Relaxed structures: In5P2Sb3

Shear strain was applied to In5P2Sb3 between [100] and [001]. The strain is the decrease of the right angle between them, in hundredths of a radian. Indices refer to the conventional cell of the ordered crystal (Immm). Only the atoms relaxed in the strained cells.

In5P2Sb3 (Immm), relaxed in PBEsol (VASP):
{"group": "Immm", "cell": {"a": 3.929, "b": 5.771, "c": 21.645}, "sites": [["In", "2a", 0, 0, 0], ["In", "4i", 0, 0, 0.1747], ["In", "4i", 0, 0, 0.3956], ["P", "4j", 0, 0.5, 0.4073], ["Sb", "2d", 0, 0.5, 0], ["Sb", "4j", 0, 0.5, 0.2115]]}

In5P2Sb3 (Immm), +1.12% shear strain between [100] and [001], relaxed in r2SCAN (VASP):
{"group": "C2/m", "cell": {"a": 21.932, "b": 5.84, "c": 3.999, "beta": 99.86}, "sites": [["In", "2a", 0, 0, 0], ["In", "4i", 0.1034, 0.5, 0.6031], ["In", "4i", 0.1757, 0, 0.1705], ["P", "4i", 0.094, 0, 0.593], ["Sb", "2b", 0, 0.5, 0], ["Sb", "4i", 0.2081, 0.5, 0.2072]]}

In5P2Sb3 (Immm), +1.12% shear strain between [100] and [001], relaxed in PBEsol (VASP):
{"group": "C2/m", "cell": {"a": 21.949, "b": 5.771, "c": 3.93, "beta": 99.67}, "sites": [["In", "2a", 0, 0, 0], ["In", "4i", 0.1044, 0.5, 0.604], ["In", "4i", 0.1746, 0, 0.17], ["P", "4i", 0.0927, 0, 0.5923], ["Sb", "2b", 0, 0.5, 0], ["Sb", "4i", 0.2115, 0.5, 0.2123]]}

In5P2Sb3 (Immm), +2.25% shear strain between [100] and [001], relaxed in r2SCAN (VASP):
{"group": "C2/m", "cell": {"a": 21.889, "b": 5.84, "c": 4.0, "beta": 99.24}, "sites": [["In", "2a", 0, 0, 0], ["In", "4i", 0.1034, 0.5, 0.6024], ["In", "4i", 0.1756, 0, 0.1655], ["P", "4i", 0.094, 0, 0.5924], ["Sb", "2b", 0, 0.5, 0], ["Sb", "4i", 0.208, 0.5, 0.2056]]}

In5P2Sb3 (Immm), +2.25% shear strain between [100] and [001], relaxed in PBEsol (VASP):
{"group": "C2/m", "cell": {"a": 21.906, "b": 5.771, "c": 3.93, "beta": 99.04}, "sites": [["In", "2a", 0, 0, 0], ["In", "4i", 0.1044, 0.5, 0.604], ["In", "4i", 0.1746, 0, 0.1639], ["P", "4i", 0.0927, 0, 0.5903], ["Sb", "2b", 0, 0.5, 0], ["Sb", "4i", 0.2115, 0.5, 0.2136]]}

In5P2Sb3 (Immm), +3.38% shear strain between [100] and [001], relaxed in r2SCAN (VASP):
{"group": "C2/m", "cell": {"a": 21.846, "b": 5.84, "c": 4.0, "beta": 98.61}, "sites": [["In", "2a", 0, 0, 0], ["In", "4i", 0.1034, 0.5, 0.6017], ["In", "4i", 0.1755, 0, 0.1596], ["P", "4i", 0.0939, 0, 0.5911], ["Sb", "2b", 0, 0.5, 0], ["Sb", "4i", 0.2078, 0.5, 0.2038]]}

In5P2Sb3 (Immm), +3.38% shear strain between [100] and [001], relaxed in PBEsol (VASP):
{"group": "C2/m", "cell": {"a": 21.864, "b": 5.771, "c": 3.931, "beta": 98.41}, "sites": [["In", "2a", 0, 0, 0], ["In", "4i", 0.1044, 0.5, 0.6038], ["In", "4i", 0.1745, 0, 0.1583], ["P", "4i", 0.0927, 0, 0.589], ["Sb", "2b", 0, 0.5, 0], ["Sb", "4i", 0.2114, 0.5, 0.2148]]}
